Relaxed structures: HfCo4Ag

One point defect at a time was put into HfCo4Ag: Ag-on-Hf antisite; N interstitial. The perfect cell has 24 atoms. Its lattice was held, and the atoms relaxed.

A neutral Ag-on-Hf antisite in HfCo4Ag (F-43m), 24-atom cell, spin-polarized, relaxed in r2SCAN:
{"group": "P-43m", "cell": {"a": 6.829}, "sites": [["Ag", "1a", 0, 0, 0], ["Ag", "4e", 0.249, 0.249, 0.249], ["Co", "4e", 0.376, 0.376, 0.624], ["Co", "12i", 0.1251, 0.1251, 0.6257], ["Hf", "3c", 0, 0.5, 0.5]]}

A neutral Ag-on-Hf antisite in HfCo4Ag (F-43m), 24-atom cell, spin-polarized, relaxed in PBEsol:
{"group": "P-43m", "cell": {"a": 6.737}, "sites": [["Ag", "1a", 0, 0, 0], ["Ag", "4e", 0.2488, 0.2488, 0.2488], ["Co", "4e", 0.3758, 0.3758, 0.6242], ["Co", "12i", 0.1252, 0.1252, 0.6245], ["Hf", "3c", 0, 0.5, 0.5]]}

A neutral N interstitial in HfCo4Ag (F-43m), 24-atom cell, spin-polarized, relaxed in r2SCAN:
{"group": "R3m", "cell": {"a": 9.657, "c": 11.828}, "sites": [["Ag", "3a", 0, 0, 0.7395], ["Ag", "9b", 0.0038, 0.5019, 0.7529], ["Co", "3a", 0, 0, 0.3872], ["Co", "9b", 0.0004, 0.5002, 0.3732], ["Co", "9b", 0.0859, 0.1717, 0.5448], ["Co", "9b", 0.1737, 0.0868, 0.2254], ["Co", "18c", 0.0003, 0.2514, 0.8733], ["Hf", "3a", 0, 0, 0.9734], ["Hf", "9b", 0.0036, 0.5018, 0.0023], ["N", "3a", 0, 0, 0.1415]]}

A neutral N interstitial in HfCo4Ag (F-43m), 24-atom cell, spin-polarized, relaxed in PBEsol:
{"group": "R3m", "cell": {"a": 9.528, "c": 11.67}, "sites": [["Ag", "3a", 0, 0, 0.7393], ["Ag", "9b", 0.0032, 0.5016, 0.7526], ["Co", "3a", 0, 0, 0.3852], ["Co", "9b", 0.0009, 0.5004, 0.3755], ["Co", "9b", 0.0844, 0.1688, 0.5437], ["Co", "9b", 0.1756, 0.0878, 0.223], ["Co", "18c", 0.0816, 0.4148, 0.5407], ["Hf", "3a", 0, 0, 0.9721], ["Hf", "9b", 0.0004, 0.5002, 0.0031], ["N", "3a", 0, 0, 0.142]]}
